Relaxed structures: TiCu4Al

In TiCu4Al, every Cu atom was replaced by Ag, Pt or Au. Each began in the structure of TiCu4Al, and the atoms and the lattice relaxed within its symmetry.

TiCu4Al (Cmmm), relaxed in r2SCAN+SOC:
{"group": "Cmmm", "cell": {"a": 4.318, "b": 8.152, "c": 4.313}, "sites": [["Al", "2c", 0, 0.5, 0.5], ["Cu", "4i", 0, 0.3311, 0], ["Cu", "4j", 0, 0.174, 0.5], ["Ti", "2a", 0, 0, 0]]}

TiCu4Al (Cmmm), relaxed in HSEsol:
{"group": "Cmmm", "cell": {"a": 4.301, "b": 8.119, "c": 4.296}, "sites": [["Al", "2c", 0, 0.5, 0.5], ["Cu", "4i", 0, 0.3313, 0], ["Cu", "4j", 0, 0.1738, 0.5], ["Ti", "2a", 0, 0, 0]]}

TiCu4Al (Cmmm), relaxed in HSE06:
{"group": "Cmmm", "cell": {"a": 4.341, "b": 8.232, "c": 4.334}, "sites": [["Al", "2c", 0, 0.5, 0.5], ["Cu", "4i", 0, 0.3316, 0], ["Cu", "4j", 0, 0.1737, 0.5], ["Ti", "2a", 0, 0, 0]]}

TiAg4Al (Cmmm), relaxed in r2SCAN+SOC:
{"group": "Cmmm", "cell": {"a": 4.698, "b": 8.971, "c": 4.695}, "sites": [["Ag", "4i", 0, 0.3372, 0], ["Ag", "4j", 0, 0.164, 0.5], ["Al", "2c", 0, 0.5, 0.5], ["Ti", "2a", 0, 0, 0]]}

TiAg4Al (Cmmm), relaxed in HSE06:
{"group": "Cmmm", "cell": {"a": 4.712, "b": 9.013, "c": 4.704}, "sites": [["Ag", "4i", 0, 0.3376, 0], ["Ag", "4j", 0, 0.1635, 0.5], ["Al", "2c", 0, 0.5, 0.5], ["Ti", "2a", 0, 0, 0]]}

TiPt4Al (Cmmm), relaxed in PBEsol:
{"group": "Cmmm", "cell": {"a": 4.019, "b": 11.18, "c": 3.952}, "sites": [["Al", "2c", 0, 0.5, 0.5], ["Pt", "4i", 0, 0.348, 0], ["Pt", "4j", 0, 0.1563, 0.5], ["Ti", "2a", 0, 0, 0]]}

TiPt4Al (Cmmm), relaxed in r2SCAN+SOC:
{"group": "Cmmm", "cell": {"a": 4.043, "b": 11.217, "c": 3.973}, "sites": [["Al", "2c", 0, 0.5, 0.5], ["Pt", "4i", 0, 0.3487, 0], ["Pt", "4j", 0, 0.1555, 0.5], ["Ti", "2a", 0, 0, 0]]}

TiPt4Al (Cmmm), relaxed in HSE06:
{"group": "Cmmm", "cell": {"a": 4.086, "b": 11.072, "c": 3.967}, "sites": [["Al", "2c", 0, 0.5, 0.5], ["Pt", "4i", 0, 0.3509, 0], ["Pt", "4j", 0, 0.1551, 0.5], ["Ti", "2a", 0, 0, 0]]}

TiAu4Al (Cmmm), relaxed in PBEsol:
{"group": "Cmmm", "cell": {"a": 4.781, "b": 8.529, "c": 4.781}, "sites": [["Al", "2c", 0, 0.5, 0.5], ["Au", "4i", 0, 0.337, 0], ["Au", "4j", 0, 0.1614, 0.5], ["Ti", "2a", 0, 0, 0]]}

TiAu4Al (Cmmm), relaxed in r2SCAN+SOC:
{"group": "Cmmm", "cell": {"a": 4.808, "b": 8.531, "c": 4.81}, "sites": [["Al", "2c", 0, 0.5, 0.5], ["Au", "4i", 0, 0.3373, 0], ["Au", "4j", 0, 0.1614, 0.5], ["Ti", "2a", 0, 0, 0]]}

TiAu4Al (Cmmm), relaxed in HSEsol:
{"group": "Cmmm", "cell": {"a": 4.765, "b": 8.503, "c": 4.759}, "sites": [["Al", "2c", 0, 0.5, 0.5], ["Au", "4i", 0, 0.3372, 0], ["Au", "4j", 0, 0.1611, 0.5], ["Ti", "2a", 0, 0, 0]]}

TiAu4Al (Cmmm), relaxed in HSE06:
{"group": "Cmmm", "cell": {"a": 4.803, "b": 8.59, "c": 4.797}, "sites": [["Al", "2c", 0, 0.5, 0.5], ["Au", "4i", 0, 0.3375, 0], ["Au", "4j", 0, 0.1608, 0.5], ["Ti", "2a", 0, 0, 0]]}

TiPt4Al (Cmmm), held on the lattice of TiCu4Al, relaxed in r2SCAN:
{"group": "Cmmm", "cell": {"a": 4.317, "b": 8.153, "c": 4.313}, "sites": [["Al", "2c", 0, 0.5, 0.5], ["Pt", "4i", 0, 0.3425, 0], ["Pt", "4j", 0, 0.1572, 0.5], ["Ti", "2a", 0, 0, 0]]}

TiPt4Al (Cmmm), held on the lattice of TiCu4Al, relaxed in PBEsol:
{"group": "Cmmm", "cell": {"a": 4.309, "b": 8.092, "c": 4.305}, "sites": [["Al", "2c", 0, 0.5, 0.5], ["Pt", "4i", 0, 0.342, 0], ["Pt", "4j", 0, 0.1575, 0.5], ["Ti", "2a", 0, 0, 0]]}

TiPt4Al (Cmmm), held on the lattice of TiCu4Al, relaxed in r2SCAN+SOC:
{"group": "Cmmm", "cell": {"a": 4.318, "b": 8.151, "c": 4.313}, "sites": [["Al", "2c", 0, 0.5, 0.5], ["Pt", "4i", 0, 0.3424, 0], ["Pt", "4j", 0, 0.1575, 0.5], ["Ti", "2a", 0, 0, 0]]}

TiPt4Al (Cmmm), held on the lattice of TiCu4Al, relaxed in HSE06:
{"group": "Cmmm", "cell": {"a": 4.341, "b": 8.232, "c": 4.334}, "sites": [["Al", "2c", 0, 0.5, 0.5], ["Pt", "4i", 0, 0.3431, 0], ["Pt", "4j", 0, 0.1567, 0.5], ["Ti", "2a", 0, 0, 0]]}
